Crystal record: PbHf2SiO8 (P3m1)

This crystal was modelled from SnGe2SiO8 (P3m1; itself made from SiO2 by substitution) by replacing Sn by Pb, then replacing Ge by Hf.

How was it computed?
PBEsol: plane-wave DFT (our DFT code), gave the structure
HSE06@PBE: hybrid DFT (GPAW), at the PBEsol geometry
SevenNet-0: machine-learned potential, relaxed for itself

Computing times, on virtual CPUs of a shared Intel Xeon (Granite Rapids) server
Method | k-points | One run
PBEsol (our DFT code) | 5×5×3 | 1.8 min on 1 CPU
r2SCAN (VASP) | 5×5×3 | not given
HSE06@PBE (GPAW) | 3×3×2 | not given
SevenNet-0 | n/a | under 1 s on 1 CPU
One run is the wall time to compute the 12-atom cell from scratch, at fixed geometry with those k-points, plus any analysis of its bands, orbitals and charges, which differs between methods.

A machine-learned potential finds that this structure, once disturbed, distorts and gains at least 43 meV per atom. Spin-orbit coupling is left out of the properties listed below, though the crystal holds Pb.

What does the calculation predict?
Property | Method and value
Band gap (eV) | PBEsol gives 1.26, HSE06@PBE gives 3.10
Formation energy (eV/atom) | PBEsol gives −2.356, SevenNet-0 gives −2.456
Volume per atom (Å³) | PBEsol gives 26.95, SevenNet-0 gives 28.00
Harmonic-mean electron mass (m_e) | PBEsol gives 0.548

In PBEsol the gap is direct; the valence edge is mainly O p; the conduction edge is mainly Pb s and O p.

What is known of its stability?
At 0 K, SevenNet-0 finds it unstable, with imaginary vibration at the zone centre (down to 87i cm⁻¹).

Where are the atoms?
data_PbHf2SiO8
_symmetry_space_group_name_H-M 'P3m1'
_symmetry_Int_Tables_number 156
_cell_length_a 6.072
_cell_length_b 6.072
_cell_length_c 10.129
_cell_angle_alpha 90
_cell_angle_beta 90
_cell_angle_gamma 120
loop_
_atom_site_label
_atom_site_fract_x
_atom_site_fract_y
_atom_site_fract_z
O1 0.0007 0.5004 0.9922
O2 0.5207 0.0414 0.5093
O3 0.6667 0.3333 0.7245
O4 0.3333 0.6667 0.2607
Si1 0.6667 0.3333 0.5642
Hf1 0.6667 0.3333 0.9167
Hf2 0.3333 0.6667 0.0698
Pb1 0.3333 0.6667 0.4597